Relaxed structures: MoAsBr

In MoAsBr, every As atom was replaced by P, Sb or Bi. Each began in the structure of MoAsBr, and the atoms and the lattice relaxed within its symmetry.

MoAsBr (P-6m2), unstable to distortion according to a learned potential, relaxed in PBE+D3(BJ) (VASP):
{"group": "P-6m2", "cell": {"a": 3.15, "c": 13.41}, "sites": [["As", "2g", 0, 0, 0.3629], ["Br", "2h", "1/3", "2/3", 0.1424], ["Mo", "1a", 0, 0, 0], ["Mo", "1d", "1/3", "2/3", 0.5]]}

MoAsBr (P-6m2), unstable to distortion according to a learned potential, relaxed in LDA (CP2K):
{"group": "P-6m2", "cell": {"a": 3.137, "c": 13.147}, "sites": [["As", "2g", 0, 0, 0.3628], ["Br", "2h", "1/3", "2/3", 0.1439], ["Mo", "1a", 0, 0, 0], ["Mo", "1d", "1/3", "2/3", 0.5]]}

MoPBr (P-6m2), unstable to distortion according to a learned potential, relaxed in LDA (CP2K):
{"group": "P-6m2", "cell": {"a": 3.171, "c": 12.148}, "sites": [["Br", "2h", "1/3", "2/3", 0.1536], ["Mo", "1a", 0, 0, 0], ["Mo", "1d", "1/3", "2/3", 0.5], ["P", "2g", 0, 0, 0.3693]]}

MoSbBr (P-6m2), unstable to distortion according to a learned potential, relaxed in PBE+D3(BJ) (VASP):
{"group": "P-6m2", "cell": {"a": 3.239, "c": 14.259}, "sites": [["Br", "2h", "1/3", "2/3", 0.1318], ["Mo", "1a", 0, 0, 0], ["Mo", "1d", "1/3", "2/3", 0.5], ["Sb", "2g", 0, 0, 0.3554]]}

MoSbBr (P-6m2), unstable to distortion according to a learned potential, relaxed in LDA (CP2K):
{"group": "P-6m2", "cell": {"a": 3.231, "c": 14.212}, "sites": [["Br", "2h", "1/3", "2/3", 0.1307], ["Mo", "1a", 0, 0, 0], ["Mo", "1d", "1/3", "2/3", 0.5], ["Sb", "2g", 0, 0, 0.3565]]}

MoBiBr (P-6m2), unstable to distortion according to a learned potential, relaxed in LDA (CP2K):
{"group": "P-6m2", "cell": {"a": 3.284, "c": 14.55}, "sites": [["Bi", "2g", 0, 0, 0.3532], ["Br", "2h", "1/3", "2/3", 0.1262], ["Mo", "1a", 0, 0, 0], ["Mo", "1d", "1/3", "2/3", 0.5]]}

MoPBr (P-6m2), held on the lattice of MoAsBr, relaxed in PBE+D3(BJ) (VASP):
{"group": "P-6m2", "cell": {"a": 3.151, "c": 13.408}, "sites": [["Br", "2h", "1/3", "2/3", 0.1435], ["Mo", "1a", 0, 0, 0], ["Mo", "1d", "1/3", "2/3", 0.5], ["P", "2g", 0, 0, 0.375]]}

MoPBr (P-6m2), held on the lattice of MoAsBr, relaxed in LDA (CP2K):
{"group": "P-6m2", "cell": {"a": 3.136, "c": 13.154}, "sites": [["Br", "2h", "1/3", "2/3", 0.1449], ["Mo", "1a", 0, 0, 0], ["Mo", "1d", "1/3", "2/3", 0.5], ["P", "2g", 0, 0, 0.3745]]}
